CdHg5Te6 (C2)

The starting structure is that of HgTe (P3_221), with 1/6 of the Hg replaced by Cd in one ordered arrangement.

Method
PBE: plane-wave DFT (VASP), gave the structure
HSE06@PBE: hybrid DFT (GPAW), at the PBE geometry
PET-OMat-S: machine-learned potential, relaxed for itself

Computing times, on virtual CPUs of a shared server
Method | k-points | One run
PBE (VASP) | 6×4×6 | not given
GLLB-SC (GPAW) | 6×4×6 | 15 min on 4 CPUs
HSE06@PBE (GPAW) | 3×2×3 | 10 min on 6 CPUs
PET-OMat-S | n/a | under 1 s on 1 CPU
One run is the wall time to compute the 12-atom cell from scratch, at fixed geometry with those k-points, plus any analysis of its bands, orbitals and charges, which differs between methods.

Spin-orbit coupling is left out of the properties listed below, though the crystal holds Hg and Te.

Structure
The crystal is monoclinic (C2). Its primitive cell in POSCAR format:
CdHg5Te6
1.0
-4.8346 0 0
0 -2.4851 7.5816
2.4173 10.9969 0.0014
Cd Te Hg
1 6 5
Direct
0.4465 0.5 0
0.015 0.6578 0.8397
0.6053 0.7492 0.4991
0.6763 0.8414 0.1603
0.516 0.1586 0.8397
0.1062 0.2508 0.5009
0.1753 0.3422 0.1603
0.6607 0.3346 0.3372
0.9823 0 0
0.3235 0.6654 0.6628
0.161 0.82 0.3291
0.8319 0.18 0.6709

Properties
Property | Method and value
Band gap (eV) | PBE gives 0.58, HSE06@PBE gives 1.00
Formation energy (eV/atom) | PBE gives −0.145, PET-OMat-S gives −0.154
Volume per atom (Å³) | PBE gives 33.59, PET-OMat-S gives 33.57
Bulk modulus (GPa) | PET-OMat-S gives 14
Harmonic-mean electron mass (m_e) | PBE gives 0.364
Harmonic-mean hole mass (m_e) | PBE gives 0.59

In PBE the gap is indirect; the valence edge is mainly Te p. Local-orbital LDA in the program CP2K disagrees on the volume per atom, giving 29.04 Å³. The force field Stillinger-Weber has no result, as it relaxes the crystal to another structure.

Stability
At 0 K, local-orbital LDA in the program CP2K finds no imaginary vibration at the zone centre.